Relaxed structures: Ge4Si

In Ge4Si, every Ge atom was replaced by C or Sn. Each began in the structure of Ge4Si, and the atoms and the lattice relaxed within its symmetry.

Ge4Si (R-3m), relaxed in PBEsol (our DFT code):
{"group": "R-3m", "cell": {"a": 3.975, "c": 48.617}, "sites": [["Ge", "6c", 0, 0, 0.1243], ["Ge", "6c", 0, 0, 0.2742], ["Ge", "6c", 0, 0, 0.3248], ["Ge", "6c", 0, 0, 0.4748], ["Si", "6c", 0, 0, 0.075]]}

Ge4Si (R-3m), relaxed in AM05 (VASP):
{"group": "R-3m", "cell": {"a": 3.994, "c": 48.86}, "sites": [["Ge", "6c", 0, 0, 0.1243], ["Ge", "6c", 0, 0, 0.2742], ["Ge", "6c", 0, 0, 0.3248], ["Ge", "6c", 0, 0, 0.4748], ["Si", "6c", 0, 0, 0.075]]}

C4Si (R-3m), relaxed in PBEsol (our DFT code):
{"group": "R-3m", "cell": {"a": 2.758, "c": 34.273}, "sites": [["C", "6c", 0, 0, 0.1298], ["C", "6c", 0, 0, 0.2811], ["C", "6c", 0, 0, 0.3258], ["C", "6c", 0, 0, 0.4777], ["Si", "6c", 0, 0, 0.0742]]}

C4Si (R-3m), relaxed in AM05 (VASP):
{"group": "R-3m", "cell": {"a": 2.756, "c": 34.271}, "sites": [["C", "6c", 0, 0, 0.1298], ["C", "6c", 0, 0, 0.2811], ["C", "6c", 0, 0, 0.3258], ["C", "6c", 0, 0, 0.4776], ["Si", "6c", 0, 0, 0.0743]]}

Sn4Si (R-3m), relaxed in PBEsol (our DFT code):
{"group": "R-3m", "cell": {"a": 4.476, "c": 54.72}, "sites": [["Si", "6c", 0, 0, 0.0746], ["Sn", "6c", 0, 0, 0.1221], ["Sn", "6c", 0, 0, 0.2722], ["Sn", "6c", 0, 0, 0.324], ["Sn", "6c", 0, 0, 0.4744]]}

Sn4Si (R-3m), relaxed in AM05 (VASP):
{"group": "R-3m", "cell": {"a": 4.492, "c": 54.917}, "sites": [["Si", "6c", 0, 0, 0.0747], ["Sn", "6c", 0, 0, 0.1222], ["Sn", "6c", 0, 0, 0.2723], ["Sn", "6c", 0, 0, 0.324], ["Sn", "6c", 0, 0, 0.4744]]}

Sn4Si (R-3m), relaxed in r2SCAN (our DFT code):
{"group": "R-3m", "cell": {"a": 4.494, "c": 54.971}, "sites": [["Si", "6c", 0, 0, 0.0748], ["Sn", "6c", 0, 0, 0.1222], ["Sn", "6c", 0, 0, 0.2723], ["Sn", "6c", 0, 0, 0.324], ["Sn", "6c", 0, 0, 0.4744]]}
